Relaxed structures: Sb2Se3

In Sb2Se3, every Sb atom was replaced by In or Bi. Each began in the structure of Sb2Se3, and the atoms and the lattice relaxed within its symmetry.

Bi2Se3 (R-3m), relaxed in PBE+D3(BJ):
{"group": "R-3m", "cell": {"a": 4.144, "c": 28.472}, "sites": [["Bi", "6c", 0, 0, 0.4008], ["Se", "3a", 0, 0, 0], ["Se", "6c", 0, 0, 0.2106]]}

In2Se3 (R-3m), held on the lattice of Sb2Se3, relaxed in PBE+D3(BJ):
{"group": "R-3m", "cell": {"a": 4.026, "c": 28.071}, "sites": [["In", "6c", 0, 0, 0.3996], ["Se", "3a", 0, 0, 0], ["Se", "6c", 0, 0, 0.2195]]}
